Cd5Zn2Se3Te4 (Imm2)

Cd5Zn2Se3Te4 was derived from Pb5Zn2Se3Te4 (Imm2; itself made from PbTe by substitution) by replacing Pb by Cd.

The geometry is from PBEsol (VASP, 500 eV cutoff) under symmetry constraints. Values from the machine-learned potential PET-MAD-S 1.6 follow a separate relaxation.

Computing times, on virtual CPUs of a shared Intel Xeon server
Method | k-points | One run
PBEsol (VASP) | 7×7×7 | 2.5 min on 12 CPUs
HSE06 (VASP) | 4×4×4 | 84 min on 16 CPUs
PET-MAD-S 1.6 | n/a | under 1 s on 1 CPU
One run is the wall time to compute the 14-atom cell from scratch, at fixed geometry with those k-points, plus any analysis of its bands, orbitals and charges, which differs between methods.

A machine-learned potential finds that this structure, once disturbed, distorts and gains at least 100 meV per atom. The density of states is a broadened average over interpolated bands, and can be 20% or more from the value at the Fermi level itself.

The crystal is orthorhombic (Imm2). Its primitive cell in POSCAR format:
Cd5Zn2Se3Te4
1.0
-4.0158 0 0
0 5.7795 0
2.0079 -2.8898 -14.4102
Zn Se Te Cd
2 3 4 5
Direct
0.5776 0.0776 0.1552
0.1414 0.6414 0.2829
0.011 0.011 0.0219
0.2784 0.2784 0.5568
0.1372 0.1372 0.2745
0.8612 0.8612 0.7224
0.7091 0.7091 0.4181
0.5756 0.5756 0.1512
0.4261 0.4261 0.8522
0.8446 0.3446 0.6893
0.7068 0.2068 0.4136
0.4441 0.9441 0.8882
0.2864 0.7864 0.5728
0.0005 0.5005 0.0009

At 0 K, PET-MAD-S 1.6 finds it unstable, with imaginary vibration at the zone centre (down to 112i cm⁻¹).

Method | Formation energy (eV/atom) | Volume per atom (Å³) | Density of states within 0.4 eV of E_F (states/eV per atom)
PBEsol | −0.296 | 23.89 | 0.34
PET-MAD-S 1.6 | −0.448 | 24.71 | n/a

It has no band gap in PBEsol, and the states at the Fermi level are mainly Te p and Se p.